Relaxed structures: TaSe2

The crystal structure of TaSe2 was changed from trigonal prismatic (2H) to octahedral (1T) or pyrite. The composition was held, and the atoms and the lattice relaxed within each structure's symmetry.

TaSe2 (P-3m1), relaxed in optB88-vdW (CP2K):
{"group": "P-3m1", "cell": {"a": 3.521, "c": 6.4}, "sites": [["Se", "2d", "1/3", "2/3", 0.2579], ["Ta", "1a", 0, 0, 0]]}

TaSe2 (Pa-3), unstable to distortion according to a learned potential, relaxed in PBE+D3(BJ) (our DFT code):
{"group": "Pa-3", "cell": {"a": 6.327}, "sites": [["Se", "8c", 0.1428, 0.6428, 0.8572], ["Ta", "4a", 0, 0, 0]]}

TaSe2 (Pa-3), unstable to distortion according to a learned potential, relaxed in LDA (VASP):
{"group": "Pa-3", "cell": {"a": 6.278}, "sites": [["Se", "8c", 0.1422, 0.6422, 0.8578], ["Ta", "4a", 0, 0, 0]]}

TaSe2 (Pa-3), unstable to distortion according to a learned potential, relaxed in r2SCAN+rVV10 (our DFT code):
{"group": "Pa-3", "cell": {"a": 6.346}, "sites": [["Se", "8c", 0.1449, 0.6449, 0.8551], ["Ta", "4a", 0, 0, 0]]}

TaSe2 (Pa-3), unstable to distortion according to a learned potential, relaxed in optB88-vdW (CP2K):
{"group": "Pa-3", "cell": {"a": 6.418}, "sites": [["Se", "8c", 0.1439, 0.6439, 0.8561], ["Ta", "4a", 0, 0, 0]]}
